Relaxed structures: TiTaAl6

One point defect at a time was put into TiTaAl6: Al vacancy (next to 8 Al and 4 Ti); Ta vacancy; N interstitial. The perfect cell has 32 atoms. Its lattice was held, and the atoms relaxed.

A neutral Al vacancy (next to 8 Al and 4 Ti) in TiTaAl6 (P4/mmm), 32-atom cell, relaxed in r2SCAN (VASP):
{"group": "I4/mmm", "cell": {"a": 7.649, "c": 17.104}, "sites": [["Al", "2b", 0, 0, 0.5], ["Al", "4c", 0, 0.5, 0], ["Al", "8f", 0.25, 0.25, 0.25], ["Al", "16n", 0, 0.2486, 0.1231], ["Al", "16n", 0, 0.2502, 0.3755], ["Ta", "4d", 0, 0.5, 0.25], ["Ta", "4e", 0, 0, 0.2488], ["Ti", "8h", 0.2468, 0.2468, 0.5]]}

A neutral Al vacancy (next to 8 Al and 4 Ti) in TiTaAl6 (P4/mmm), 32-atom cell, relaxed in PBEsol (VASP):
{"group": "I4/mmm", "cell": {"a": 7.64, "c": 17.094}, "sites": [["Al", "2b", 0, 0, 0.5], ["Al", "4c", 0, 0.5, 0], ["Al", "8f", 0.25, 0.25, 0.25], ["Al", "16n", 0, 0.2481, 0.1225], ["Al", "16n", 0, 0.2505, 0.3755], ["Ta", "4d", 0, 0.5, 0.25], ["Ta", "4e", 0, 0, 0.2487], ["Ti", "8h", 0.2466, 0.2466, 0.5]]}

A neutral Ta vacancy in TiTaAl6 (P4/mmm), 32-atom cell, relaxed in r2SCAN (VASP):
{"group": "I4/mmm", "cell": {"a": 7.649, "c": 17.104}, "sites": [["Al", "4d", 0, 0.5, 0.25], ["Al", "4e", 0, 0, 0.2457], ["Al", "8h", 0.2387, 0.2387, 0], ["Al", "16n", 0, 0.2478, 0.3752], ["Al", "16n", 0, 0.2563, 0.127], ["Ta", "2b", 0, 0, 0.5], ["Ta", "4c", 0, 0.5, 0], ["Ti", "8f", 0.25, 0.25, 0.25]]}

A neutral Ta vacancy in TiTaAl6 (P4/mmm), 32-atom cell, relaxed in PBEsol (VASP):
{"group": "I4/mmm", "cell": {"a": 7.64, "c": 17.094}, "sites": [["Al", "4d", 0, 0.5, 0.25], ["Al", "4e", 0, 0, 0.2464], ["Al", "8h", 0.2378, 0.2378, 0], ["Al", "16n", 0, 0.2479, 0.3752], ["Al", "16n", 0, 0.2561, 0.1273], ["Ta", "2b", 0, 0, 0.5], ["Ta", "4c", 0, 0.5, 0], ["Ti", "8f", 0.25, 0.25, 0.25]]}

A neutral N interstitial in TiTaAl6 (P4/mmm), 32-atom cell, relaxed in r2SCAN (VASP):
33
Lattice="0 7.6487 0 -7.6487 0 0 3.8244 -3.8244 8.5519" pbc="T T T"
Al -3.824 1.912 2.031
Al -5.765 -0.015 2.073
Al -1.884 -0.015 2.073
Al 0 1.912 2.058
Al -5.765 3.84 2.073
Al -1.884 3.84 2.073
Al -3.824 5.737 2.08
Al 0 5.737 2.09
Al 0 -0.053 4.212
Al -3.824 -0.049 4.212
N -3.824 1.912 4.212
Ti -1.813 1.912 4.212
Ti 1.813 1.912 4.212
Al -3.824 3.873 4.212
Al 0 3.877 4.212
Ti -5.733 5.737 4.211
Ti -1.916 5.737 4.211
Al -3.824 -1.912 6.343
Al 0 -1.912 6.333
Al -1.884 -0.015 6.35
Al 1.884 -0.015 6.35
Al -3.824 1.912 6.393
Al 0 1.912 6.365
Al -1.884 3.84 6.35
Al 1.884 3.84 6.35
Al -1.932 -1.912 8.469
Al 1.932 -1.912 8.469
Ta -3.824 0.017 8.466
Ta 0 -0.017 8.509
Al -1.892 1.912 8.506
Al 1.892 1.912 8.506
Ta -3.824 3.807 8.466
Ta 0 3.841 8.509

A neutral N interstitial in TiTaAl6 (P4/mmm), 32-atom cell, relaxed in PBEsol (VASP):
33
Lattice="0 7.6402 0 -7.6402 0 0 3.8201 -3.8201 8.5471" pbc="T T T"
Al -3.82 1.91 2.027
Al -5.755 -0.014 2.074
Al -1.885 -0.014 2.074
Al 0 1.91 2.065
Al -5.755 3.834 2.074
Al -1.885 3.834 2.074
Al -3.82 5.73 2.077
Al 0 5.73 2.092
Al -3.82 -0.06 4.209
Al 0 -0.047 4.209
N -3.82 1.91 4.211
Ti -1.825 1.91 4.209
Ti 1.825 1.91 4.209
Al -3.82 3.88 4.209
Al 0 3.867 4.209
Ti -5.728 5.73 4.209
Ti -1.912 5.73 4.209
Al -3.82 -1.91 6.341
Al 0 -1.91 6.327
Al -1.885 -0.014 6.345
Al 1.885 -0.014 6.345
Al -1.885 3.834 6.345
Al 1.885 3.834 6.345
Al -3.82 1.91 6.391
Al 0 1.91 6.353
Al -1.931 -1.91 8.466
Al 1.931 -1.91 8.466
Ta -3.82 0.017 8.463
Ta 0 -0.017 8.502
Al -1.889 1.91 8.499
Al 1.889 1.91 8.499
Ta -3.82 3.803 8.463
Ta 0 3.837 8.502
